Relaxed structures: Ca2ZnN2

In Ca2ZnN2, every N atom was replaced by P or As. Each began in the structure of Ca2ZnN2, and the atoms and the lattice relaxed within its symmetry.

Ca2ZnN2 (I4/mmm), relaxed in r2SCAN (VASP):
{"group": "I4/mmm", "cell": {"a": 3.578, "c": 12.557}, "sites": [["Ca", "4e", 0, 0, 0.3371], ["N", "4e", 0, 0, 0.1456], ["Zn", "2a", 0, 0, 0]]}

Ca2ZnN2 (I4/mmm), relaxed in PBEsol+D3(BJ) (VASP):
{"group": "I4/mmm", "cell": {"a": 3.501, "c": 12.348}, "sites": [["Ca", "4e", 0, 0, 0.3374], ["N", "4e", 0, 0, 0.1469], ["Zn", "2a", 0, 0, 0]]}

Ca2ZnN2 (I4/mmm), relaxed in PBEsol+D3 (SIESTA):
{"group": "I4/mmm", "cell": {"a": 3.501, "c": 12.456}, "sites": [["Ca", "4e", 0, 0, 0.3372], ["N", "4e", 0, 0, 0.1468], ["Zn", "2a", 0, 0, 0]]}

Ca2ZnP2 (I4/mmm), relaxed in r2SCAN (VASP):
{"group": "I4/mmm", "cell": {"a": 4.161, "c": 14.996}, "sites": [["Ca", "4e", 0, 0, 0.3384], ["P", "4e", 0, 0, 0.1457], ["Zn", "2a", 0, 0, 0]]}

Ca2ZnP2 (I4/mmm), relaxed in PBEsol (Quantum ESPRESSO):
{"group": "I4/mmm", "cell": {"a": 4.103, "c": 14.825}, "sites": [["Ca", "4e", 0, 0, 0.3391], ["P", "4e", 0, 0, 0.1473], ["Zn", "2a", 0, 0, 0]]}

Ca2ZnP2 (I4/mmm), relaxed in PBEsol+D3(BJ) (VASP):
{"group": "I4/mmm", "cell": {"a": 4.051, "c": 14.613}, "sites": [["Ca", "4e", 0, 0, 0.3413], ["P", "4e", 0, 0, 0.1485], ["Zn", "2a", 0, 0, 0]]}

Ca2ZnP2 (I4/mmm), relaxed in PBEsol+D3 (SIESTA):
{"group": "I4/mmm", "cell": {"a": 4.05, "c": 14.749}, "sites": [["Ca", "4e", 0, 0, 0.341], ["P", "4e", 0, 0, 0.1483], ["Zn", "2a", 0, 0, 0]]}

Ca2ZnAs2 (I4/mmm), relaxed in r2SCAN (VASP):
{"group": "I4/mmm", "cell": {"a": 4.266, "c": 15.473}, "sites": [["As", "4e", 0, 0, 0.1471], ["Ca", "4e", 0, 0, 0.338], ["Zn", "2a", 0, 0, 0]]}

Ca2ZnAs2 (I4/mmm), relaxed in PBEsol (Quantum ESPRESSO):
{"group": "I4/mmm", "cell": {"a": 4.212, "c": 15.313}, "sites": [["As", "4e", 0, 0, 0.1488], ["Ca", "4e", 0, 0, 0.339], ["Zn", "2a", 0, 0, 0]]}

Ca2ZnAs2 (I4/mmm), relaxed in PBEsol+D3(BJ) (VASP):
{"group": "I4/mmm", "cell": {"a": 4.151, "c": 15.035}, "sites": [["As", "4e", 0, 0, 0.1503], ["Ca", "4e", 0, 0, 0.3421], ["Zn", "2a", 0, 0, 0]]}

Ca2ZnAs2 (I4/mmm), relaxed in PBEsol+D3 (SIESTA):
{"group": "I4/mmm", "cell": {"a": 4.153, "c": 15.24}, "sites": [["As", "4e", 0, 0, 0.1497], ["Ca", "4e", 0, 0, 0.3405], ["Zn", "2a", 0, 0, 0]]}
